Computed properties of Y2Hf2ZrTi3 (Fmm2)

Y2Hf2ZrTi3 was built from YHfZr2 (Pmm2; itself made from HfZr by substitution) by replacing 75% of the Zr by Ti in an ordered pattern.

The geometry is from PBE (Quantum ESPRESSO, 45 Ry cutoff) under symmetry constraints. Values from the machine-learned potential PET-OMat-S follow a separate relaxation.

Computing times, on virtual CPUs of a shared server
Method | k-points | One run
PBE (Quantum ESPRESSO) | 7×7×7 | 3.5 min on 8 CPUs
PET-OMat-S | n/a | under 1 s on 1 CPU
One run is the wall time to compute the 8-atom cell from scratch, at fixed geometry with those k-points, plus any analysis of its bands, orbitals and charges, which differs between methods.

The density of states is a broadened average over interpolated bands, and can be 20% or more from the value at the Fermi level itself.

The crystal is orthorhombic, Fmm2 (No. 42), with a = 6.430 Å, b = 9.989 Å, c = 11.413 Å. Its sites are Y 8c (0, 0.236, 0.1642); Ti 4a (0, 0, 0.9813), 8d (0.269, 0, 0.2677); Zr 4a (0, 0, 0.4975); Hf 8b (1/4, 1/4, 0.4120).

Method | Formation energy (eV/atom) | Volume per atom (Å³) | Bulk modulus (GPa) | Density of states within 0.4 eV of E_F (states/eV per atom)
PBE | 0.154 | 22.91 | n/a | 1.29
PET-OMat-S | 0.159 | 22.86 | 69 | n/a

It has no band gap in PBE.

At 0 K, PET-OMat-S finds no imaginary vibration in a supercell of 64 atoms. In PBE it is unstable against its elements.